SrMnPtAs2 (F222)

This crystal was derived from SrMnRhAs2 (I-4m2) by replacing Rh by Pt.

Method
PBEsol: plane-wave DFT (VASP), gave the structure
MACE-MPA-0: machine-learned potential, relaxed for itself
r2SCAN: meta-GGA DFT (GPAW), at the PBEsol geometry

Computing times, on virtual CPUs of a shared AMD EPYC server
Method | k-points | One run
PBEsol (VASP) | 5×6×6 | not given
r2SCAN (GPAW) | 5×6×6 | 13 min on 8 CPUs
MS-B86bl (VASP) | 5×6×6 | not given
MACE-MPA-0 | n/a | under 1 s on 1 CPU
PBEsol+DMFT (w2dynamics) | 10×10×10 | not given
One run is the wall time to compute the 10-atom cell from scratch, at fixed geometry with those k-points, plus any analysis of its bands, orbitals and charges, which differs between methods. DMFT's k-points and times are for primitive cells, which can have fewer atoms, and one run covers its bands and all the iterations of its loop.

To within 0.02 Å, the relaxed crystal has the higher symmetry I-4m2. A machine-learned potential finds that this structure, once disturbed, distorts and gains at least 8 meV per atom. In a test of crystals so near a higher symmetry, about one in twenty had stopped over 1 meV per atom short of its minimum. The formation energy's elemental references include antiferromagnetic fcc Mn. The density of states is a broadened average over interpolated bands, and can be 20% or more from the value at the Fermi level itself. Bulk SrMnPtAs2 was computed with one antiparallel order, which can lower its symmetry. At its relaxed geometry under PBEsol, the parallel order ends about 20 meV per magnetic atom higher, and no other order was tried.

Properties
Formation energy (eV/atom): PBEsol gives −0.643, MACE-MPA-0 gives −0.662
Volume per atom (Å³): PBEsol gives 19.77, MACE-MPA-0 gives 20.96
Bulk modulus (GPa): MACE-MPA-0 gives 56
Density of states within 0.4 eV of E_F (states/eV per atom): PBEsol gives 0.58, r2SCAN gives 0.44

It has no band gap in PBEsol, and the states at the Fermi level are mainly Mn d and Pt d. r2SCAN-L in the program VASP has no result, as it failed a test of convergence. Dynamical mean-field theory (PBEsol+DMFT in w2dynamics; U = 6 eV and J = 0.76 eV on Mn d; a static U of 2 eV on As p) describes the paramagnet at 600 K. Such results depend on U and J, and some true Mott insulators stay metals. The paramagnet is a bad metal, in which d electrons of Mn scatter too strongly to form quasiparticles, so it has no mass enhancement. It has unscreened d moments of up to 3.2 μB.

Stability
At 0 K, MACE-MPA-0 finds it unstable, with imaginary vibration at the zone centre (down to 25i cm⁻¹).

Structure
The crystal is orthorhombic (F222). Its 10-atom cell in POSCAR format:
SrMnPtAs2
1.0
4.1158 4.1158 0
-4.1225 4.1225 0
-2.0613 2.0613 5.8272
Mn As Sr Pt
2 4 2 2
Direct
0.75 0 0.5
0.25 0.5 0.5
0.5 0.1304 0.7392
0.5 0.8696 0.2608
0 0.6304 0.7392
0 0.3696 0.2608
0 0 0
0.5 0.5 0
0.25 0 0.5
0.75 0.5 0.5